Computed properties of Ga5Al2N5AsP (Cm)

Ga5Al2N5AsP was modelled from Ga5Al2N5P2 (Cm; itself made from GaN by substitution) by replacing 50% of the P by As in an ordered pattern.

Method
We optimised the atoms and lattice with plane-wave r2SCAN in VASP, keeping the symmetry. For comparison we relaxed it with PBEsol (VASP) and the machine-learned potential PET-MAD-S 1.6.

Computing times, on virtual CPUs of a shared AMD EPYC server
Method | k-points | One run
r2SCAN (VASP) | 9×7×9 | 4.7 min on 16 CPUs
PBEsol (VASP) | 9×7×9 | 3.2 min on 16 CPUs
PET-MAD-S 1.6 | n/a | under 1 s on 1 CPU
One run is the wall time to compute the 14-atom cell from scratch, at fixed geometry with those k-points, plus any analysis of its bands, orbitals and charges, which differs between methods.

The formation energy's elemental references include orthorhombic P.

Structure
data_Ga5Al2N5AsP
_symmetry_space_group_name_H-M 'Cm'
_symmetry_Int_Tables_number 8
_cell_length_a 24.252
_cell_length_b 3.372
_cell_length_c 4.732
_cell_angle_alpha 90
_cell_angle_beta 100.99
_cell_angle_gamma 90
loop_
_atom_site_label
_atom_site_fract_x
_atom_site_fract_y
_atom_site_fract_z
N1 0.9352 0 0.1777
N2 0.7851 0 0.0307
N3 0.2145 0 0.463
N4 0.0639 0 0.3238
N5 0.5029 0 0.7408
Al1 0.8602 0 0.9521
Al2 0.5622 0 0.532
As1 0.357 0 0.6085
P1 0.642 0 0.8875
Ga1 0.0008 0 0.9769
Ga2 0.4391 0 0.4149
Ga3 0.275 0 0.2441
Ga4 0.7228 0 0.6955
Ga5 0.1393 0 0.2025

Properties
Method | Formation energy (eV/atom) | Volume per atom (Å³) | Bulk modulus (GPa)
r2SCAN | −0.604 | 13.57 | n/a
PBEsol | −0.525 | 13.49 | n/a
PET-MAD-S 1.6 | −0.597 | 13.47 | 144

It has no band gap in r2SCAN.

Stability
At 0 K, PET-MAD-S 1.6 finds no imaginary vibration in a supercell of 56 atoms.